Relaxed structures: Ga7NP6

In Ga7NP6, every Ga atom was replaced by B, Al or In. Each began in the structure of Ga7NP6, and the atoms and the lattice relaxed within its symmetry.

Ga7NP6 (R3m), relaxed in PBEsol (VASP):
{"group": "R3m", "cell": {"a": 3.764, "c": 64.442}, "sites": [["Ga", "3a", 0, 0, 0.146], ["Ga", "3a", 0, 0, 0.2826], ["Ga", "3a", 0, 0, 0.4302], ["Ga", "3a", 0, 0, 0.5669], ["Ga", "3a", 0, 0, 0.7143], ["Ga", "3a", 0, 0, 0.8621], ["Ga", "3a", 0, 0, 0.9985], ["N", "3a", 0, 0, 0.8924], ["P", "3a", 0, 0, 0.0349], ["P", "3a", 0, 0, 0.1824], ["P", "3a", 0, 0, 0.3191], ["P", "3a", 0, 0, 0.4666], ["P", "3a", 0, 0, 0.6034], ["P", "3a", 0, 0, 0.7507]]}

B7NP6 (R3m), unstable to distortion according to a learned potential, relaxed in PBEsol (VASP):
{"group": "R3m", "cell": {"a": 3.127, "c": 53.472}, "sites": [["B", "3a", 0, 0, 0.0015], ["B", "3a", 0, 0, 0.1379], ["B", "3a", 0, 0, 0.2858], ["B", "3a", 0, 0, 0.4326], ["B", "3a", 0, 0, 0.57], ["B", "3a", 0, 0, 0.7172], ["B", "3a", 0, 0, 0.8544], ["N", "3a", 0, 0, 0.1084], ["P", "3a", 0, 0, 0.2492], ["P", "3a", 0, 0, 0.3962], ["P", "3a", 0, 0, 0.5335], ["P", "3a", 0, 0, 0.6806], ["P", "3a", 0, 0, 0.8179], ["P", "3a", 0, 0, 0.9649]]}

Al7NP6 (R3m), unstable to distortion according to a learned potential, relaxed in PBEsol (VASP):
{"group": "R3m", "cell": {"a": 3.766, "c": 64.818}, "sites": [["Al", "3a", 0, 0, 0.0018], ["Al", "3a", 0, 0, 0.1368], ["Al", "3a", 0, 0, 0.2856], ["Al", "3a", 0, 0, 0.4338], ["Al", "3a", 0, 0, 0.5695], ["Al", "3a", 0, 0, 0.7179], ["Al", "3a", 0, 0, 0.8534], ["N", "3a", 0, 0, 0.1077], ["P", "3a", 0, 0, 0.2492], ["P", "3a", 0, 0, 0.3975], ["P", "3a", 0, 0, 0.5331], ["P", "3a", 0, 0, 0.6815], ["P", "3a", 0, 0, 0.8169], ["P", "3a", 0, 0, 0.9653]]}

In7NP6 (R3m), relaxed in PBEsol (VASP):
{"group": "R3m", "cell": {"a": 4.072, "c": 69.939}, "sites": [["In", "3a", 0, 0, 0.146], ["In", "3a", 0, 0, 0.2827], ["In", "3a", 0, 0, 0.4302], ["In", "3a", 0, 0, 0.5669], ["In", "3a", 0, 0, 0.7144], ["In", "3a", 0, 0, 0.8619], ["In", "3a", 0, 0, 0.9985], ["N", "3a", 0, 0, 0.8929], ["P", "3a", 0, 0, 0.0348], ["P", "3a", 0, 0, 0.1822], ["P", "3a", 0, 0, 0.319], ["P", "3a", 0, 0, 0.4664], ["P", "3a", 0, 0, 0.6034], ["P", "3a", 0, 0, 0.7506]]}

Al7NP6 (R3m), held on the lattice of Ga7NP6, relaxed in r2SCAN (VASP):
{"group": "R3m", "cell": {"a": 3.774, "c": 64.55}, "sites": [["Al", "3a", 0, 0, 0.1465], ["Al", "3a", 0, 0, 0.2821], ["Al", "3a", 0, 0, 0.4304], ["Al", "3a", 0, 0, 0.5663], ["Al", "3a", 0, 0, 0.7143], ["Al", "3a", 0, 0, 0.8631], ["Al", "3a", 0, 0, 0.9982], ["N", "3a", 0, 0, 0.8922], ["P", "3a", 0, 0, 0.0347], ["P", "3a", 0, 0, 0.183], ["P", "3a", 0, 0, 0.3186], ["P", "3a", 0, 0, 0.467], ["P", "3a", 0, 0, 0.6026], ["P", "3a", 0, 0, 0.7509]]}

Al7NP6 (R3m), held on the lattice of Ga7NP6, relaxed in PBEsol (VASP):
{"group": "R3m", "cell": {"a": 3.764, "c": 64.442}, "sites": [["Al", "3a", 0, 0, 0.1466], ["Al", "3a", 0, 0, 0.282], ["Al", "3a", 0, 0, 0.4305], ["Al", "3a", 0, 0, 0.5662], ["Al", "3a", 0, 0, 0.7143], ["Al", "3a", 0, 0, 0.8632], ["Al", "3a", 0, 0, 0.9982], ["N", "3a", 0, 0, 0.8924], ["P", "3a", 0, 0, 0.0347], ["P", "3a", 0, 0, 0.1831], ["P", "3a", 0, 0, 0.3185], ["P", "3a", 0, 0, 0.467], ["P", "3a", 0, 0, 0.6025], ["P", "3a", 0, 0, 0.7508]]}
